Relaxed structures: NiFe

Shear strain was applied to NiFe between [100] and [010]. The strain is the decrease of the right angle between them, in hundredths of a radian. Indices refer to the conventional cell of the ordered crystal (P2/m). On the cubic axes of the simpler crystal in which Fe and Ni aren't told apart, [010] is of the type <110> and [100] is of the type <211>. Only the atoms relaxed in the strained cells.

NiFe (P2/m), +0.75% shear strain between [100] and [010], spin-polarized, relaxed in PBE (VASP):
{"group": "P-1", "cell": {"a": 2.514, "b": 4.392, "c": 8.332, "alpha": 80.25, "beta": 89.93, "gamma": 89.57}, "sites": [["Fe", "1a", 0, 0, 0], ["Fe", "1f", 0.5, 0, 0.5], ["Fe", "2i", 0.499, 0.7371, 0.2524], ["Ni", "1e", 0.5, 0.5, 0], ["Ni", "1g", 0, 0.5, 0.5], ["Ni", "2i", 0.0001, 0.7559, 0.7515]]}

NiFe (P2/m), +1.5% shear strain between [100] and [010], spin-polarized, relaxed in PBE (VASP):
{"group": "P-1", "cell": {"a": 2.514, "b": 4.392, "c": 8.332, "alpha": 80.25, "beta": 89.85, "gamma": 89.14}, "sites": [["Fe", "1a", 0, 0, 0], ["Fe", "1f", 0.5, 0, 0.5], ["Fe", "2i", 0.4985, 0.7371, 0.2524], ["Ni", "1e", 0.5, 0.5, 0], ["Ni", "1g", 0, 0.5, 0.5], ["Ni", "2i", 0.0001, 0.2441, 0.2485]]}

NiFe (P2/m), +2.25% shear strain between [100] and [010], spin-polarized, relaxed in PBE (VASP):
{"group": "P-1", "cell": {"a": 2.514, "b": 4.392, "c": 8.332, "alpha": 80.25, "beta": 89.78, "gamma": 88.71}, "sites": [["Fe", "1a", 0, 0, 0], ["Fe", "1f", 0.5, 0, 0.5], ["Fe", "2i", 0.4976, 0.7371, 0.2524], ["Ni", "1e", 0.5, 0.5, 0], ["Ni", "1g", 0, 0.5, 0.5], ["Ni", "2i", 0, 0.2441, 0.2485]]}
